Relaxed structures: CuCr4AlTe8

In CuCr4AlTe8, one Te atom in 16 (next to 1 Al and 3 Cr) was replaced by Cl, Br or Sb. All runs used one cell of 28 atoms, in which the atoms and the lattice relaxed.

CuCr4AlTe8 (I-4m2), spin-polarized, relaxed in PBE:
{"group": "I-4m2", "cell": {"a": 8.049, "c": 11.37}, "sites": [["Al", "2b", 0, 0, 0.5], ["Cr", "8i", 0, 0.2428, 0.1214], ["Cu", "2d", 0, 0.5, 0.75], ["Te", "8i", 0, 0.2335, 0.8831], ["Te", "8i", 0, 0.2705, 0.3649]]}

Cl substituting for Te (next to 1 Al and 3 Cr) in CuCr4AlTe8 (I-4m2), 1 in 16, spin-polarized, relaxed in PBE:
28
Lattice="5.6974 0.0065 5.6974 5.7017 0 -5.7017 0.0065 11.3714 0.0065" pbc="T T T"
Cr 4.32 1.387 -4.316
Te 4.167 1.521 -1.535
Te 7.268 9.813 -1.538
Cr 1.385 1.387 -1.382
Cr 4.308 4.303 -1.394
Te 4.267 7.015 -1.435
Cr 6.956 7.079 -1.397
Te 7.028 4.373 -1.34
Al 0.041 5.674 0.041
Al 5.721 11.351 0.019
Te 1.329 1.336 1.329
Te 4.361 4.373 1.326
Te 7.014 7.031 1.312
Cr 4.305 7.079 1.254
Te 10.072 10.052 1.315
Cr 7.074 4.319 1.373
Cr 1.391 9.993 1.391
Te 7.244 1.543 1.542
Te 9.853 4.156 1.538
Te 1.58 7.225 1.58
Te 4.164 9.813 1.566
Cu 2.829 2.87 2.829
Cu 8.495 8.588 2.793
Te 7.24 4.156 4.151
Cr 4.31 10.095 4.31
Te 4.368 1.415 4.368
Te 7.016 10.052 4.371
Cl 4.465 6.98 4.465

Br substituting for Te (next to 1 Al and 3 Cr) in CuCr4AlTe8 (I-4m2), 1 in 16, spin-polarized, relaxed in PBE:
28
Lattice="5.6965 0.0137 5.6965 5.7078 0 -5.7078 0.0138 11.38 0.0138" pbc="T T T"
Cr 4.325 1.388 -4.321
Te 4.168 1.526 -1.54
Te 7.274 9.832 -1.535
Cr 1.387 1.388 -1.383
Cr 4.314 4.304 -1.394
Te 4.308 7.02 -1.4
Cr 7.004 7.084 -1.387
Te 7.03 4.372 -1.346
Al 5.73 11.368 0.022
Al 0.069 5.647 0.069
Te 1.33 1.343 1.33
Te 4.362 4.372 1.322
Te 7.031 7.039 1.323
Cr 4.321 7.084 1.296
Te 10.084 10.071 1.326
Cr 7.075 4.324 1.367
Cr 1.398 10.01 1.398
Te 7.247 1.549 1.539
Te 9.853 4.166 1.536
Te 1.578 7.235 1.578
Te 4.173 9.832 1.567
Cu 2.835 2.872 2.835
Cu 8.522 8.591 2.814
Te 7.244 4.166 4.145
Br 4.341 7.087 4.341
Cr 4.323 10.079 4.323
Te 4.366 1.397 4.366
Te 7.034 10.071 4.376

Sb substituting for Te (next to 1 Al and 3 Cr) in CuCr4AlTe8 (I-4m2), 1 in 16, spin-polarized, relaxed in PBE:
28
Lattice="5.6975 -0.0245 5.6975 5.6532 0 -5.6532 -0.0245 11.3662 -0.0245" pbc="T T T"
Te 4.134 4.134 -4.123
Te 4.131 1.54 -1.522
Te 1.53 4.134 -1.519
Te 7.186 9.808 -1.52
Cr 4.288 4.308 -1.365
Te 4.295 7.008 -1.358
Cr 7.027 7.058 -1.36
Te 7.006 4.351 -1.3
Al 5.665 -0.002 0.012
Te 1.334 1.31 1.334
Te 10.01 9.996 1.34
Cr 9.976 1.349 1.41
Cr 7.07 4.279 1.417
Te 4.354 4.351 1.353
Te 7.009 6.988 1.356
Cr 4.293 7.058 1.374
Cr 1.37 9.954 1.37
Te 1.537 7.198 1.537
Te 4.133 9.808 1.533
Te 7.212 1.514 1.559
Cu 2.845 2.829 2.845
Cu 8.504 8.498 2.851
Sb 4.11 7.237 4.11
Cr 7.063 1.349 4.322
Cr 4.288 9.962 4.288
Te 4.358 1.331 4.358
Te 6.993 9.996 4.357
Al 5.64 5.709 5.64
